Relaxed structures: SnSiGe2

Biaxial strain was applied to SnSiGe2 in the (100) plane. Positive strain is tensile. Indices refer to the conventional cell of the ordered crystal (Cm). On the cubic axes of the simpler crystal in which Si and Sn aren't told apart, (100) is of the type {110}. The atoms and the rest of the lattice relaxed, so that the only stress is the imposed one.

SnSiGe2 (Cm), -1% biaxial strain in the (100) plane, relaxed in PBEsol (GPAW):
{"group": "Cm", "cell": {"a": 13.651, "b": 4.078, "c": 11.565, "beta": 114.75}, "sites": [["Ge", "2a", 0.0026, 0.5, 0.1047], ["Ge", "2a", 0.1552, 0, 0.9421], ["Ge", "2a", 0.1792, 0, 0.4766], ["Ge", "2a", 0.3277, 0.5, 0.7936], ["Ge", "2a", 0.3402, 0.5, 0.2917], ["Ge", "2a", 0.4972, 0, 0.6459], ["Si", "2a", 0.1642, 0.5, 0.8326], ["Si", "2a", 0.3342, 0, 0.6793], ["Si", "2a", 0.4969, 0.5, 0.9865], ["Sn", "2a", 0.003, 0, 0.5122], ["Sn", "2a", 0.1676, 0.5, 0.3322], ["Sn", "2a", 0.332, 0, 0.1528]]}

SnSiGe2 (Cm), -2% biaxial strain in the (100) plane, relaxed in PBEsol (GPAW):
{"group": "Cm", "cell": {"a": 13.736, "b": 4.037, "c": 11.448, "beta": 114.38}, "sites": [["Ge", "2a", 0.0026, 0.5, 0.1054], ["Ge", "2a", 0.155, 0, 0.9427], ["Ge", "2a", 0.1794, 0, 0.4779], ["Ge", "2a", 0.3278, 0.5, 0.7948], ["Ge", "2a", 0.3399, 0.5, 0.2924], ["Ge", "2a", 0.497, 0, 0.647], ["Si", "2a", 0.1641, 0.5, 0.8317], ["Si", "2a", 0.3344, 0, 0.6791], ["Si", "2a", 0.497, 0.5, 0.9858], ["Sn", "2a", 0.0031, 0, 0.511], ["Sn", "2a", 0.1678, 0.5, 0.3312], ["Sn", "2a", 0.3318, 0, 0.151]]}

SnSiGe2 (Cm), -3% biaxial strain in the (100) plane, relaxed in PBEsol (GPAW):
{"group": "Cm", "cell": {"a": 13.791, "b": 3.996, "c": 11.331, "beta": 114.02}, "sites": [["Ge", "2a", 0.0027, 0.5, 0.1063], ["Ge", "2a", 0.1548, 0, 0.9431], ["Ge", "2a", 0.1795, 0, 0.4789], ["Ge", "2a", 0.3278, 0.5, 0.7957], ["Ge", "2a", 0.3399, 0.5, 0.2929], ["Ge", "2a", 0.4969, 0, 0.6478], ["Si", "2a", 0.1638, 0.5, 0.8309], ["Si", "2a", 0.3345, 0, 0.6789], ["Si", "2a", 0.4969, 0.5, 0.9852], ["Sn", "2a", 0.0033, 0, 0.5101], ["Sn", "2a", 0.168, 0.5, 0.3305], ["Sn", "2a", 0.3317, 0, 0.1497]]}

SnSiGe2 (Cm), -3% biaxial strain in the (100) plane, other dimensions held, relaxed in PBEsol (GPAW):
{"group": "Cm", "cell": {"a": 13.536, "b": 3.996, "c": 11.331, "beta": 114.38}, "sites": [["Ge", "2a", 0.0029, 0.5, 0.1052], ["Ge", "2a", 0.1549, 0, 0.9422], ["Ge", "2a", 0.1797, 0, 0.4779], ["Ge", "2a", 0.3277, 0.5, 0.7947], ["Ge", "2a", 0.3402, 0.5, 0.2922], ["Ge", "2a", 0.497, 0, 0.647], ["Si", "2a", 0.1643, 0.5, 0.8319], ["Si", "2a", 0.3344, 0, 0.6796], ["Si", "2a", 0.4969, 0.5, 0.9859], ["Sn", "2a", 0.0031, 0, 0.5112], ["Sn", "2a", 0.1674, 0.5, 0.3313], ["Sn", "2a", 0.3317, 0, 0.1509]]}
